Relaxed structures: Mg3LuSc2N3O3

In Mg3LuSc2N3O3, every Sc atom was replaced by Al, Ti, Y or La. Each began in the structure of Mg3LuSc2N3O3, and the atoms and the lattice relaxed within its symmetry.

Mg3LuSc2N3O3 (C2/m), relaxed in r2SCAN:
{"group": "C2/m", "cell": {"a": 9.859, "b": 4.481, "c": 6.269, "beta": 107.58}, "sites": [["Lu", "2d", 0, 0.5, 0.5], ["Mg", "2b", 0, 0.5, 0], ["Mg", "4i", 0.1659, 0, 0.3301], ["N", "2c", 0, 0, 0.5], ["N", "4i", 0.1695, 0.5, 0.8401], ["O", "2a", 0, 0, 0], ["O", "4i", 0.17, 0.5, 0.3302], ["Sc", "4i", 0.1679, 0, 0.8366]]}

Mg3LuSc2N3O3 (C2/m), relaxed in r2SCAN+D3(BJ):
{"group": "C2/m", "cell": {"a": 9.82, "b": 4.462, "c": 6.244, "beta": 107.59}, "sites": [["Lu", "2d", 0, 0.5, 0.5], ["Mg", "2b", 0, 0.5, 0], ["Mg", "4i", 0.166, 0, 0.3303], ["N", "2c", 0, 0, 0.5], ["N", "4i", 0.1695, 0.5, 0.8402], ["O", "2a", 0, 0, 0], ["O", "4i", 0.1701, 0.5, 0.3303], ["Sc", "4i", 0.1678, 0, 0.8365]]}

Mg3LuAl2N3O3 (C2/m), relaxed in PBEsol:
{"group": "C2/m", "cell": {"a": 9.539, "b": 4.359, "c": 6.008, "beta": 109.3}, "sites": [["Al", "4i", 0.1715, 0.5, 0.3358], ["Lu", "2a", 0, 0, 0], ["Mg", "2c", 0, 0, 0.5], ["Mg", "4i", 0.1649, 0.5, 0.8247], ["N", "2b", 0, 0.5, 0], ["N", "4i", 0.1763, 0, 0.3542], ["O", "2d", 0, 0.5, 0.5], ["O", "4i", 0.1774, 0, 0.8269]]}

Mg3LuAl2N3O3 (C2/m), relaxed in r2SCAN+D3(BJ):
{"group": "C2/m", "cell": {"a": 9.498, "b": 4.339, "c": 5.985, "beta": 109.22}, "sites": [["Al", "4i", 0.172, 0.5, 0.3363], ["Lu", "2a", 0, 0, 0], ["Mg", "2c", 0, 0, 0.5], ["Mg", "4i", 0.1649, 0.5, 0.8245], ["N", "2b", 0, 0.5, 0], ["N", "4i", 0.1764, 0, 0.3545], ["O", "2d", 0, 0.5, 0.5], ["O", "4i", 0.178, 0, 0.8263]]}

Mg3LuAl2N3O3 (C2/m), relaxed in HSE06:
{"group": "C2/m", "cell": {"a": 9.528, "b": 4.36, "c": 6.004, "beta": 109.24}, "sites": [["Al", "4i", 0.1728, 0.5, 0.3366], ["Lu", "2a", 0, 0, 0], ["Mg", "2c", 0, 0, 0.5], ["Mg", "4i", 0.1645, 0.5, 0.8236], ["N", "2b", 0, 0.5, 0], ["N", "4i", 0.1766, 0, 0.3548], ["O", "2d", 0, 0.5, 0.5], ["O", "4i", 0.1781, 0, 0.8261]]}

Mg3LuAl2N3O3 (C2/m), relaxed in HISS:
{"group": "C2/m", "cell": {"a": 9.495, "b": 4.34, "c": 5.983, "beta": 109.24}, "sites": [["Al", "4i", 0.173, 0.5, 0.3371], ["Lu", "2a", 0, 0, 0], ["Mg", "2c", 0, 0, 0.5], ["Mg", "4i", 0.1646, 0.5, 0.8237], ["N", "2b", 0, 0.5, 0], ["N", "4i", 0.1766, 0, 0.3548], ["O", "2d", 0, 0.5, 0.5], ["O", "4i", 0.1782, 0, 0.826]]}

Mg3LuTi2N3O3 (C2/m), relaxed in PBEsol:
{"group": "C2/m", "cell": {"a": 9.693, "b": 4.337, "c": 6.12, "beta": 108.92}, "sites": [["Lu", "2a", 0, 0, 0], ["Mg", "2c", 0, 0, 0.5], ["Mg", "4i", 0.1655, 0.5, 0.8308], ["N", "2b", 0, 0.5, 0], ["N", "4i", 0.1727, 0, 0.3457], ["O", "2d", 0, 0.5, 0.5], ["O", "4i", 0.1723, 0, 0.8268], ["Ti", "4i", 0.169, 0.5, 0.3412]]}

Mg3LuTi2N3O3 (C2/m), relaxed in r2SCAN+D3(BJ):
{"group": "C2/m", "cell": {"a": 9.683, "b": 4.336, "c": 6.116, "beta": 108.88}, "sites": [["Lu", "2a", 0, 0, 0], ["Mg", "2c", 0, 0, 0.5], ["Mg", "4i", 0.1654, 0.5, 0.831], ["N", "2b", 0, 0.5, 0], ["N", "4i", 0.1725, 0, 0.3454], ["O", "2d", 0, 0.5, 0.5], ["O", "4i", 0.1721, 0, 0.827], ["Ti", "4i", 0.1694, 0.5, 0.3418]]}

Mg3LuTi2N3O3 (C2/m), relaxed in HSE06:
{"group": "C2/m", "cell": {"a": 9.696, "b": 4.343, "c": 6.145, "beta": 108.4}, "sites": [["Lu", "2d", 0, 0.5, 0.5], ["Mg", "2b", 0, 0.5, 0], ["Mg", "4i", 0.1641, 0, 0.3323], ["N", "2c", 0, 0, 0.5], ["N", "4i", 0.1725, 0.5, 0.8442], ["O", "2a", 0, 0, 0], ["O", "4i", 0.1725, 0.5, 0.3242], ["Ti", "4i", 0.1731, 0, 0.8479]]}

Mg3LuTi2N3O3 (C2/m), relaxed in HISS:
{"group": "C2/m", "cell": {"a": 9.67, "b": 4.324, "c": 6.137, "beta": 108.18}, "sites": [["Lu", "2d", 0, 0.5, 0.5], ["Mg", "2b", 0, 0.5, 0], ["Mg", "4i", 0.1638, 0, 0.3332], ["N", "2c", 0, 0, 0.5], ["N", "4i", 0.1721, 0.5, 0.8431], ["O", "2a", 0, 0, 0], ["O", "4i", 0.1724, 0.5, 0.3233], ["Ti", "4i", 0.1746, 0, 0.8506]]}

Mg3Y2LuN3O3 (C2/m), relaxed in PBEsol:
{"group": "C2/m", "cell": {"a": 10.118, "b": 4.678, "c": 6.481, "beta": 106.28}, "sites": [["Lu", "2d", 0, 0.5, 0.5], ["Mg", "2b", 0, 0.5, 0], ["Mg", "4i", 0.1668, 0, 0.3348], ["N", "2c", 0, 0, 0.5], ["N", "4i", 0.165, 0.5, 0.829], ["O", "2a", 0, 0, 0], ["O", "4i", 0.1648, 0.5, 0.3347], ["Y", "4i", 0.1666, 0, 0.8321]]}

Mg3Y2LuN3O3 (C2/m), relaxed in r2SCAN+D3(BJ):
{"group": "C2/m", "cell": {"a": 10.118, "b": 4.68, "c": 6.482, "beta": 106.25}, "sites": [["Lu", "2d", 0, 0.5, 0.5], ["Mg", "2b", 0, 0.5, 0], ["Mg", "4i", 0.1667, 0, 0.3347], ["N", "2c", 0, 0, 0.5], ["N", "4i", 0.165, 0.5, 0.8289], ["O", "2a", 0, 0, 0], ["O", "4i", 0.1645, 0.5, 0.3347], ["Y", "4i", 0.1667, 0, 0.832]]}

Mg3Y2LuN3O3 (C2/m), relaxed in HSE06:
{"group": "C2/m", "cell": {"a": 10.13, "b": 4.699, "c": 6.497, "beta": 106.06}, "sites": [["Lu", "2d", 0, 0.5, 0.5], ["Mg", "2b", 0, 0.5, 0], ["Mg", "4i", 0.1671, 0, 0.3352], ["N", "2c", 0, 0, 0.5], ["N", "4i", 0.1652, 0.5, 0.8302], ["O", "2a", 0, 0, 0], ["O", "4i", 0.1655, 0.5, 0.3353], ["Y", "4i", 0.1665, 0, 0.8323]]}

Mg3Y2LuN3O3 (C2/m), relaxed in HISS:
{"group": "C2/m", "cell": {"a": 10.11, "b": 4.686, "c": 6.482, "beta": 106.12}, "sites": [["Lu", "2d", 0, 0.5, 0.5], ["Mg", "2b", 0, 0.5, 0], ["Mg", "4i", 0.1671, 0, 0.3353], ["N", "2c", 0, 0, 0.5], ["N", "4i", 0.1652, 0.5, 0.8301], ["O", "2a", 0, 0, 0], ["O", "4i", 0.1655, 0.5, 0.3353], ["Y", "4i", 0.1665, 0, 0.8323]]}

Mg3La2LuN3O3 (C2/m), unstable to distortion according to a learned potential, relaxed in PBEsol:
{"group": "C2/m", "cell": {"a": 10.727, "b": 4.745, "c": 6.735, "beta": 100.31}, "sites": [["La", "4i", 0.179, 0, 0.8101], ["Lu", "2d", 0, 0.5, 0.5], ["Mg", "2b", 0, 0.5, 0], ["Mg", "4i", 0.1263, 0, 0.2834], ["N", "2c", 0, 0, 0.5], ["N", "4i", 0.1821, 0.5, 0.7594], ["O", "2a", 0, 0, 0], ["O", "4i", 0.1139, 0.5, 0.2575]]}

Mg3La2LuN3O3 (C2/m), unstable to distortion according to a learned potential, relaxed in r2SCAN+D3(BJ):
{"group": "C2/m", "cell": {"a": 10.774, "b": 4.747, "c": 6.735, "beta": 99.84}, "sites": [["La", "4i", 0.18, 0, 0.8069], ["Lu", "2d", 0, 0.5, 0.5], ["Mg", "2b", 0, 0.5, 0], ["Mg", "4i", 0.1235, 0, 0.2802], ["N", "2c", 0, 0, 0.5], ["N", "4i", 0.1854, 0.5, 0.7557], ["O", "2a", 0, 0, 0], ["O", "4i", 0.1108, 0.5, 0.254]]}

Mg3La2LuN3O3 (C2/m), unstable to distortion according to a learned potential, relaxed in HSE06:
{"group": "C2/m", "cell": {"a": 10.736, "b": 4.813, "c": 6.74, "beta": 99.76}, "sites": [["La", "4i", 0.1796, 0, 0.806], ["Lu", "2d", 0, 0.5, 0.5], ["Mg", "2b", 0, 0.5, 0], ["Mg", "4i", 0.1242, 0, 0.2776], ["N", "2c", 0, 0, 0.5], ["N", "4i", 0.1852, 0.5, 0.7646], ["O", "2a", 0, 0, 0], ["O", "4i", 0.1117, 0.5, 0.2544]]}

Mg3La2LuN3O3 (C2/m), unstable to distortion according to a learned potential, relaxed in HISS:
{"group": "C2/m", "cell": {"a": 10.717, "b": 4.813, "c": 6.721, "beta": 99.92}, "sites": [["La", "4i", 0.1797, 0, 0.8066], ["Lu", "2d", 0, 0.5, 0.5], ["Mg", "2b", 0, 0.5, 0], ["Mg", "4i", 0.124, 0, 0.2773], ["N", "2c", 0, 0, 0.5], ["N", "4i", 0.1863, 0.5, 0.7678], ["O", "2a", 0, 0, 0], ["O", "4i", 0.1113, 0.5, 0.2549]]}

Mg3Y2LuN3O3 (C2/m), held on the lattice of Mg3LuSc2N3O3, relaxed in r2SCAN:
{"group": "C2/m", "cell": {"a": 9.86, "b": 4.481, "c": 6.269, "beta": 107.58}, "sites": [["Lu", "2d", 0, 0.5, 0.5], ["Mg", "2b", 0, 0.5, 0], ["Mg", "4i", 0.1663, 0, 0.3345], ["N", "2c", 0, 0, 0.5], ["N", "4i", 0.165, 0.5, 0.8284], ["O", "2a", 0, 0, 0], ["O", "4i", 0.1643, 0.5, 0.3342], ["Y", "4i", 0.1672, 0, 0.8326]]}

Mg3Y2LuN3O3 (C2/m), held on the lattice of Mg3LuSc2N3O3, relaxed in PBEsol:
{"group": "C2/m", "cell": {"a": 9.832, "b": 4.463, "c": 6.25, "beta": 107.64}, "sites": [["Lu", "2d", 0, 0.5, 0.5], ["Mg", "2b", 0, 0.5, 0], ["Mg", "4i", 0.1664, 0, 0.3345], ["N", "2c", 0, 0, 0.5], ["N", "4i", 0.1649, 0.5, 0.8284], ["O", "2a", 0, 0, 0], ["O", "4i", 0.1645, 0.5, 0.3342], ["Y", "4i", 0.1672, 0, 0.8326]]}

Mg3Y2LuN3O3 (C2/m), held on the lattice of Mg3LuSc2N3O3, relaxed in r2SCAN+D3(BJ):
{"group": "C2/m", "cell": {"a": 9.82, "b": 4.462, "c": 6.244, "beta": 107.59}, "sites": [["Lu", "2d", 0, 0.5, 0.5], ["Mg", "2b", 0, 0.5, 0], ["Mg", "4i", 0.1663, 0, 0.3345], ["N", "2c", 0, 0, 0.5], ["N", "4i", 0.165, 0.5, 0.8283], ["O", "2a", 0, 0, 0], ["O", "4i", 0.1643, 0.5, 0.3341], ["Y", "4i", 0.1672, 0, 0.8326]]}

Mg3Y2LuN3O3 (C2/m), held on the lattice of Mg3LuSc2N3O3, relaxed in HSE06:
{"group": "C2/m", "cell": {"a": 9.842, "b": 4.485, "c": 6.264, "beta": 107.44}, "sites": [["Lu", "2d", 0, 0.5, 0.5], ["Mg", "2b", 0, 0.5, 0], ["Mg", "4i", 0.1664, 0, 0.3343], ["N", "2c", 0, 0, 0.5], ["N", "4i", 0.1654, 0.5, 0.8296], ["O", "2a", 0, 0, 0], ["O", "4i", 0.1649, 0.5, 0.3341], ["Y", "4i", 0.167, 0, 0.8326]]}

Mg3Y2LuN3O3 (C2/m), held on the lattice of Mg3LuSc2N3O3, relaxed in HISS:
{"group": "C2/m", "cell": {"a": 9.819, "b": 4.474, "c": 6.248, "beta": 107.46}, "sites": [["Lu", "2d", 0, 0.5, 0.5], ["Mg", "2b", 0, 0.5, 0], ["Mg", "4i", 0.1664, 0, 0.3343], ["N", "2c", 0, 0, 0.5], ["N", "4i", 0.1654, 0.5, 0.8295], ["O", "2a", 0, 0, 0], ["O", "4i", 0.1648, 0.5, 0.3341], ["Y", "4i", 0.167, 0, 0.8326]]}
